Relaxed structures: Ba2CuO3

In Ba2CuO3, one Cu atom in 5 was replaced by Be or Sc. All runs used one cell of 30 atoms, in which the atoms and the lattice relaxed.

Be substituting for Cu in Ba2CuO3 (Immm), 1 in 5, relaxed in r2SCAN:
30
Lattice="7.4869 -4.337 0 5.6142 2.1667 6.356 -5.6142 -2.1667 6.356" pbc="T T T"
O 7.493 -4.247 1.49
Ba 1.892 -2.228 1.833
Ba 5.633 -2.219 1.795
Ba 7.468 -4.32 4.442
Ba 3.714 -4.35 4.544
O 5.619 -2.234 4.466
O 9.343 -2.197 4.48
O -1.861 -2.15 4.452
O 1.85 -2.063 4.454
Ba 3.76 -0.035 4.496
O 5.665 -4.61 6.351
O -1.876 -4.036 6.351
O 1.867 -3.864 6.351
Cu 9.324 -2.261 6.351
Cu -1.846 -2.154 6.351
Cu 5.633 -2.246 6.351
Cu 1.84 -2.048 6.351
O 1.821 -0.188 6.351
O 5.634 0.148 6.351
Be 5.626 1.723 6.351
Ba 3.714 -4.35 8.159
O 5.619 -2.234 8.237
O 9.343 -2.197 8.222
O 1.85 -2.063 8.248
Ba 3.76 -0.035 8.206
Ba 7.468 -4.32 8.26
O -1.861 -2.15 8.251
Ba 1.892 -2.228 10.87
Ba 5.633 -2.219 10.908
O 7.493 -4.247 11.213

Be substituting for Cu in Ba2CuO3 (Immm), 1 in 5, relaxed in PBEsol:
30
Lattice="7.4233 -4.2648 0 5.5663 2.1304 6.318 -5.5663 -2.1304 6.318" pbc="T T T"
O 7.427 -4.198 1.496
Ba 1.878 -2.186 1.829
Ba 5.587 -2.177 1.786
Ba 7.405 -4.248 4.415
O 5.57 -2.195 4.426
O 9.263 -2.155 4.443
O -1.846 -2.108 4.415
O 1.837 -2.029 4.416
Ba 3.681 -4.276 4.512
Ba 3.726 -0.032 4.463
O 5.614 -4.472 6.313
O -1.859 -4.013 6.313
O 1.854 -3.832 6.313
Cu 5.587 -2.202 6.313
Cu 9.242 -2.208 6.313
Cu -1.83 -2.112 6.313
Cu 1.827 -2.011 6.313
O 1.806 -0.142 6.313
O 5.587 0.093 6.313
Be 5.577 1.681 6.313
Ba 3.681 -4.276 8.114
Ba 7.405 -4.248 8.212
O 5.57 -2.195 8.201
O 9.263 -2.155 8.184
O -1.846 -2.108 8.211
O 1.837 -2.029 8.211
Ba 3.726 -0.032 8.163
Ba 1.878 -2.186 10.798
Ba 5.587 -2.177 10.84
O 7.427 -4.198 11.131

Sc substituting for Cu in Ba2CuO3 (Immm), 1 in 5, relaxed in r2SCAN:
30
Lattice="7.4856 -4.3435 0 5.6255 2.1919 6.4897 -5.6255 -2.1919 6.4897" pbc="T T T"
Ba 1.769 -2.197 1.828
Ba 5.503 -1.998 1.97
O 0.278 0.093 1.958
Ba 3.741 -4.316 4.547
O 1.867 -2.282 4.451
Ba 7.464 -4.338 4.628
O 5.647 -2.179 4.635
O -1.863 -2.117 4.59
Ba 3.595 -0.157 4.606
O 9.596 -2.147 4.663
O 5.551 -4.587 6.501
O 1.687 -4.316 6.501
O -1.955 -3.989 6.501
Cu 1.795 -2.322 6.501
Cu 5.614 -2.262 6.501
Cu -1.921 -2.117 6.501
Cu 9.667 -2.119 6.501
Sc 12.835 -2.042 6.501
O 1.779 -0.421 6.501
O 5.332 0.326 6.501
O 9.596 -2.147 8.339
Ba 7.464 -4.338 8.373
O 5.647 -2.179 8.367
O -1.863 -2.117 8.412
Ba 3.595 -0.157 8.395
Ba 3.741 -4.316 8.454
O 1.867 -2.282 8.551
Ba 5.503 -1.998 11.032
O 0.278 0.093 11.044
Ba 1.769 -2.197 11.173

Sc substituting for Cu in Ba2CuO3 (Immm), 1 in 5, relaxed in PBEsol:
30
Lattice="7.4153 -4.2911 0 5.5721 2.1643 6.4293 -5.5721 -2.1643 6.4293" pbc="T T T"
Ba 1.754 -2.17 1.815
O 0.276 0.079 1.945
Ba 5.449 -1.973 1.951
O 1.848 -2.243 4.413
Ba 3.701 -4.267 4.505
O -1.848 -2.09 4.531
Ba 7.392 -4.285 4.582
O 5.593 -2.153 4.578
O 9.508 -2.124 4.604
Ba 3.564 -0.152 4.555
O 5.497 -4.495 6.44
O 1.678 -4.267 6.44
O -1.93 -3.975 6.44
Cu 1.781 -2.284 6.44
Cu 5.554 -2.233 6.44
Cu -1.903 -2.09 6.44
Cu 9.57 -2.096 6.44
Sc 12.704 -2.028 6.44
O 1.767 -0.382 6.44
O 5.298 0.289 6.44
Ba 7.392 -4.285 8.298
O 5.593 -2.153 8.303
O -1.848 -2.09 8.349
O 9.508 -2.124 8.276
Ba 3.564 -0.152 8.325
Ba 3.701 -4.267 8.375
O 1.848 -2.243 8.467
Ba 5.449 -1.973 10.929
O 0.276 0.079 10.936
Ba 1.754 -2.17 11.066
